Computed properties of ScVN2O (Cc)

This crystal was derived from GaVN2O (Cc; itself made from Si2N2O by substitution) by replacing Ga by Sc.

How was it computed?
The geometry is from PBE (VASP, 520 eV cutoff) under symmetry constraints. Single-point runs followed with the hybrid HSE06 (VASP). Values from the machine-learned potential PET-OMat-S follow a separate relaxation.

Computing times, on virtual CPUs of a shared server
Method | k-points | One run
PBE (VASP) | 5×5×5 | 5.5 min on 1 CPU
HSE06 (VASP) | 3×3×3 | 4.8 min on 8 CPUs
PET-OMat-S | n/a | under 1 s on 1 CPU
One run is the wall time to compute the 10-atom cell from scratch, at fixed geometry with those k-points, plus any analysis of its bands, orbitals and charges, which differs between methods.

Where are the atoms?
The crystal is monoclinic (Cc). Its primitive cell in POSCAR format:
ScVN2O
1.0
5.2012 -2.8745 -0.1546
5.2012 2.8745 -0.1546
-0.1665 0 5.5712
N O V Sc
4 2 2 2
Direct
0.1468 0.3283 0.6469
0.8071 0.7271 0.0313
0.3283 0.1468 0.1469
0.7271 0.8071 0.5313
0.7622 0.2188 0.2623
0.2188 0.7622 0.7623
0.0002 0.6511 0.7539
0.6511 0.0002 0.2539
0.9563 0.4019 0.2984
0.4019 0.9563 0.7984

Sc has 4 N at 2.10 to 2.39 and 1 O at 1.96 Å; V has 3 N at 1.72 to 1.86 and 1 O at 1.74 Å.

What is known of its stability?
At 0 K, PET-OMat-S finds no imaginary vibration in a supercell of 80 atoms.

What does the calculation predict?
Band gap (eV): PBE gives 1.81, HSE06 gives 2.89
Formation energy (eV/atom): PBE gives −1.700
Volume per atom (Å³): PBE gives 16.64, PET-OMat-S gives 16.66
Bulk modulus (GPa): PET-OMat-S gives 95
Harmonic-mean electron mass (m_e): PBE gives 1.141

In PBE the gap is nearly direct; the valence edge is mainly N p and O p; the conduction edge is mainly V d.